Relaxed structures: CuZnHgBS4

In CuZnHgBS4, every S atom was replaced by O, Se or Te. Each began in the structure of CuZnHgBS4, and the atoms and the lattice relaxed within its symmetry.

CuZnHgBS4 (I-4), relaxed in r2SCAN (our DFT code):
{"group": "I-4", "cell": {"a": 5.384, "c": 9.841}, "sites": [["B", "2c", 0, 0.5, 0.25], ["Cu", "2a", 0, 0, 0], ["Hg", "2d", 0, 0.5, 0.75], ["S", "8g", 0.1975, 0.2956, 0.1286], ["Zn", "2b", 0, 0, 0.5]]}

CuZnHgBS4 (I-4), relaxed in r2SCAN0 (our DFT code):
{"group": "I-4", "cell": {"a": 5.357, "c": 9.911}, "sites": [["B", "2c", 0, 0.5, 0.25], ["Cu", "2a", 0, 0, 0], ["Hg", "2d", 0, 0.5, 0.75], ["S", "8g", 0.1997, 0.2965, 0.1303], ["Zn", "2b", 0, 0, 0.5]]}

CuZnHgBS4 (I-4), relaxed in LDA (SIESTA):
{"group": "I-4", "cell": {"a": 5.317, "c": 9.75}, "sites": [["B", "2c", 0, 0.5, 0.25], ["Cu", "2a", 0, 0, 0], ["Hg", "2d", 0, 0.5, 0.75], ["S", "8g", 0.1978, 0.2927, 0.1278], ["Zn", "2b", 0, 0, 0.5]]}

CuZnHgBO4 (I-4), spin-polarized, unstable to distortion according to a learned potential, relaxed in PBEsol (our DFT code):
{"group": "I-4", "cell": {"a": 4.688, "c": 7.778}, "sites": [["B", "2c", 0, 0.5, 0.25], ["Cu", "2a", 0, 0, 0], ["Hg", "2d", 0, 0.5, 0.75], ["O", "8g", 0.1699, 0.687, 0.3652], ["Zn", "2b", 0, 0, 0.5]]}

CuZnHgBSe4 (I-4), relaxed in r2SCAN (our DFT code):
{"group": "I-4", "cell": {"a": 5.668, "c": 10.427}, "sites": [["B", "2c", 0, 0.5, 0.25], ["Cu", "2a", 0, 0, 0], ["Hg", "2d", 0, 0.5, 0.75], ["Se", "8g", 0.2008, 0.2913, 0.1274], ["Zn", "2b", 0, 0, 0.5]]}

CuZnHgBTe4 (I-4), relaxed in r2SCAN (our DFT code):
{"group": "I-4", "cell": {"a": 6.069, "c": 11.406}, "sites": [["B", "2c", 0, 0.5, 0.25], ["Cu", "2a", 0, 0, 0], ["Hg", "2d", 0, 0.5, 0.75], ["Te", "8g", 0.2055, 0.2831, 0.126], ["Zn", "2b", 0, 0, 0.5]]}

CuZnHgBTe4 (I-4), relaxed in r2SCAN0 (our DFT code):
{"group": "I-4", "cell": {"a": 6.028, "c": 11.447}, "sites": [["B", "2c", 0, 0.5, 0.25], ["Cu", "2a", 0, 0, 0], ["Hg", "2d", 0, 0.5, 0.75], ["Te", "8g", 0.2069, 0.284, 0.1275], ["Zn", "2b", 0, 0, 0.5]]}

CuZnHgBTe4 (I-4), relaxed in LDA (SIESTA):
{"group": "I-4", "cell": {"a": 5.994, "c": 11.311}, "sites": [["B", "2c", 0, 0.5, 0.25], ["Cu", "2a", 0, 0, 0], ["Hg", "2d", 0, 0.5, 0.75], ["Te", "8g", 0.2067, 0.2813, 0.1261], ["Zn", "2b", 0, 0, 0.5]]}

CuZnHgBSe4 (I-4), held on the lattice of CuZnHgBS4, relaxed in r2SCAN (our DFT code):
{"group": "I-4", "cell": {"a": 5.384, "c": 9.842}, "sites": [["B", "2c", 0, 0.5, 0.25], ["Cu", "2a", 0, 0, 0], ["Hg", "2d", 0, 0.5, 0.75], ["Se", "8g", 0.2017, 0.29, 0.1258], ["Zn", "2b", 0, 0, 0.5]]}

CuZnHgBSe4 (I-4), held on the lattice of CuZnHgBS4, relaxed in PBEsol (our DFT code):
{"group": "I-4", "cell": {"a": 5.332, "c": 9.803}, "sites": [["B", "2c", 0, 0.5, 0.25], ["Cu", "2a", 0, 0, 0], ["Hg", "2d", 0, 0.5, 0.75], ["Se", "8g", 0.2015, 0.2894, 0.1256], ["Zn", "2b", 0, 0, 0.5]]}

CuZnHgBSe4 (I-4), held on the lattice of CuZnHgBS4, relaxed in HSE06 (our DFT code):
{"group": "I-4", "cell": {"a": 5.376, "c": 9.966}, "sites": [["B", "2c", 0, 0.5, 0.25], ["Cu", "2a", 0, 0, 0], ["Hg", "2d", 0, 0.5, 0.75], ["Se", "8g", 0.202, 0.2904, 0.1272], ["Zn", "2b", 0, 0, 0.5]]}
